VW4S9Te (R3m)

VW4S9Te was modelled from TaW4S9Te (R3m; itself made from WS2 by substitution) by replacing Ta by V.

How was it computed?
r2SCAN+D3(BJ): meta-GGA DFT (VASP), gave the structure
rev-vdW-DF2: plane-wave DFT (VASP), relaxed for itself

Computing times, on virtual CPUs of a shared Intel Xeon server
Method | k-points | One run
r2SCAN+D3(BJ) (VASP) | 10×10×10 | not given
rev-vdW-DF2 (VASP) | 10×10×10 | not given
PBEsol+DMFT (w2dynamics) | 12×12×12 | 46 min on 16 CPUs
One run is the wall time to compute the 15-atom cell from scratch, at fixed geometry with those k-points, plus any analysis of its bands, orbitals and charges, which differs between methods. DMFT's k-points and times are for primitive cells, which can have fewer atoms, and one run covers its bands and all the iterations of its loop.

r2SCAN+D3(BJ) tends to overstate a metal's moments. The formation energy's elemental references include the S8 molecule. The density of states is a broadened average over interpolated bands, and can be 20% or more from the value at the Fermi level itself. The spins were started parallel, and another order may lie lower.

Where are the atoms?
The crystal is trigonal (R3m). Its primitive cell in fractional coordinates:
a, b, c = 3.206, 3.206, 31.147 Å; α, β, γ = 90°, 92.95°, 120°
S 0.2364 0.1182 0.3546
S 0.3027 0.1514 0.4541
S 0.0346 0.5173 0.552
S 0.101 0.5505 0.6515
S 0.833 0.9165 0.7495
S 0.8959 0.948 0.8439
S 0.6272 0.3136 0.9408
S 0.6936 0.3468 0.0404
S 0.5055 0.7527 0.2582
Te 0.4309 0.7154 0.1463
V 0.1978 0.5989 0.7967
W 0.4012 0.2006 0.6017
W 0.9938 0.9969 0.9906
W 0.8063 0.4031 0.2094
W 0.6029 0.8014 0.4043

What does the calculation predict?
Formation energy (eV/atom): r2SCAN+D3(BJ) gives −0.886, rev-vdW-DF2 gives −0.864
Spin moment per atom (μB): r2SCAN+D3(BJ) gives 0.06, rev-vdW-DF2 gives 0.05
Volume per atom (Å³): r2SCAN+D3(BJ) gives 18.45, rev-vdW-DF2 gives 18.36
Density of states within 0.4 eV of E_F (states/eV per atom): r2SCAN+D3(BJ) gives 0.11, rev-vdW-DF2 gives 0.17

It has no band gap in r2SCAN+D3(BJ), and the states at the Fermi level are mainly V d. Dynamical mean-field theory (PBEsol+DMFT in w2dynamics; U = 4.9 eV and J = 0.64 eV on V d; a static U of 3 eV on S p and 2 eV on Te p) describes the paramagnet at 600 K. Such results depend on U and J, and some true Mott insulators stay metals. The paramagnet is a metal whose quasiparticles are damped, so its mass enhancement is rough. It has a mass enhancement of 1.4 and no large unscreened d moment.